Computed properties of LaYTi2O6 (I-42m)

This crystal was built from LaAlO3 (R-3c) by replacing Al by Ti, then replacing Ti by Ga, then relaxing it anew from a structure of space group I4/mcm, then replacing 50% of the La by Y in an ordered pattern, then replacing Ga by Ti.

We optimised the atoms and lattice with plane-wave PBEsol in VASP, keeping the symmetry. For comparison we relaxed it with the machine-learned potential PET-OMat-S.

Computing times, on virtual CPUs of a shared server
Method | k-points | One run
PBEsol (VASP) | 8×8×8 | 2.9 min on 2 CPUs
PET-OMat-S | n/a | under 1 s on 1 CPU
One run is the wall time to compute the 10-atom cell from scratch, at fixed geometry with those k-points, plus any analysis of its bands, orbitals and charges, which differs between methods.

A machine-learned potential finds that this structure, once disturbed, distorts and gains at least 27 meV per atom. The density of states is a broadened average over interpolated bands, and can be 20% or more from the value at the Fermi level itself.

The crystal is tetragonal (I-42m). Its primitive cell in extended XYZ format, in Å:
10
Lattice="-2.7028 2.7028 3.9537 2.7028 -2.7028 3.9537 2.7028 2.7028 -3.9537" pbc="T T T"
O -0.997 1.706 3.841
O 3.7 0.997 -0.113
O 0.997 1.706 0.113
O 1.706 0.997 4.067
O 0 0 5.931
O 0 0 1.977
Ti 0 0 0
Ti 0 0 3.954
Y 0 2.703 1.977
La 2.703 0 1.977

Method | Formation energy (eV/atom) | Volume per atom (Å³) | Density of states at E_F (states/eV per atom)
PBEsol | −3.299 | 11.55 | 0.53
PET-OMat-S | n/a | 12.08 | n/a

It has no band gap in PBEsol, and the states at the Fermi level are mainly Ti d.

At 0 K, PET-OMat-S finds it unstable, with imaginary vibration at the zone centre (down to 151i cm⁻¹).